Relaxed structures: In2AlGaO6

Biaxial strain was applied to In2AlGaO6 in the (0001) plane. Positive strain is tensile. The atoms and the rest of the lattice relaxed, so that the only stress is the imposed one.

In2AlGaO6 (R3), -1.2% biaxial strain in the (0001) plane, relaxed in PBE (VASP):
{"group": "R3", "cell": {"a": 5.227, "c": 14.08}, "sites": [["Al", "3a", 0, 0, 0.6], ["Ga", "3a", 0, 0, 0.3923], ["In", "3a", 0, 0, 0.1059], ["In", "3a", 0, 0, 0.8927], ["O", "9b", 0.0048, 0.3471, 0.3331], ["O", "9b", 0.0618, 0.6725, 0.17]]}

In2AlGaO6 (R3), +1.2% biaxial strain in the (0001) plane, relaxed in PBE (VASP):
{"group": "R3", "cell": {"a": 5.354, "c": 13.807}, "sites": [["Al", "3a", 0, 0, 0.6008], ["Ga", "3a", 0, 0, 0.3911], ["In", "3a", 0, 0, 0.1082], ["In", "3a", 0, 0, 0.8903], ["O", "9b", 0.0034, 0.3466, 0.3332], ["O", "9b", 0.0622, 0.6717, 0.1699]]}

In2AlGaO6 (R3), +2.4% biaxial strain in the (0001) plane, relaxed in PBE (VASP):
{"group": "R3", "cell": {"a": 5.417, "c": 13.679}, "sites": [["Al", "3a", 0, 0, 0.3989], ["Ga", "3a", 0, 0, 0.6094], ["In", "3a", 0, 0, 0.1108], ["In", "3a", 0, 0, 0.8907], ["O", "9b", 0.0047, 0.729, 0.4967], ["O", "9b", 0.013, 0.3363, 0]]}

In2AlGaO6 (R3), +2.4% biaxial strain in the (0001) plane, other dimensions held, relaxed in PBE (VASP):
{"group": "R3", "cell": {"a": 5.417, "c": 13.94}, "sites": [["Al", "3a", 0, 0, 0.3996], ["Ga", "3a", 0, 0, 0.6087], ["In", "3a", 0, 0, 0.1093], ["In", "3a", 0, 0, 0.8916], ["O", "9b", 0.0046, 0.7286, 0.4967], ["O", "9b", 0.0128, 0.3361, 0.0002]]}
